Triclinic TaNbMo2O8 from first principles

This crystal was modelled from TaIrO4 (P21/c; itself made from IrO2 by substitution) by replacing Ir by Mo, then replacing 50% of the Ta by Nb in an ordered pattern.

PBE: plane-wave DFT (VASP), gave the structure
PET-OMat-S: machine-learned potential, relaxed for itself

Computing times, on virtual CPUs of a shared server
Method | k-points | One run
PBE (VASP) | 7×7×7 | 3.6 min on 16 CPUs
PET-OMat-S | n/a | under 1 s on 1 CPU
One run is the wall time to compute the 12-atom cell from scratch, at fixed geometry with those k-points, plus any analysis of its bands, orbitals and charges, which differs between methods.

A machine-learned potential finds that this structure, once disturbed, distorts and gains at least 24 meV per atom. PBE often misses the gap of magnetic compounds like this one. The spins were started parallel, and another order may lie lower.

The crystal is triclinic (P-1). Its primitive cell in extended XYZ format, in Å:
12
Lattice="-0.1468 -0.0345 -5.0941 -0.0376 -5.0707 -0.0327 -5.0706 -0.0379 0.0254" pbc="T T T"
O -1.759 -4.312 -0.811
O -0.961 -1.752 -4.339
O -4.37 -0.857 -1.671
O -3.414 -3.361 -3.381
O -3.497 -0.831 -4.29
O -4.294 -3.391 -0.762
O -0.885 -4.286 -3.43
O -1.841 -1.782 -1.72
Nb -2.554 -2.554 -0.004
Ta 0 0 0
Mo -0.092 -2.553 -2.563
Mo -2.609 -0.036 -2.534

At 0 K, PET-OMat-S finds it unstable, with imaginary vibration at the zone centre (down to 133i cm⁻¹).

Formation energy (eV/atom): PBE gives −2.073
Spin moment per atom (μB): PBE gives 0.49
Volume per atom (Å³): PBE gives 10.92, PET-OMat-S gives 11.39
Bulk modulus (GPa): PET-OMat-S gives 219

It has no band gap in PBE, and the states at the Fermi level are mainly Mo d and Nb d.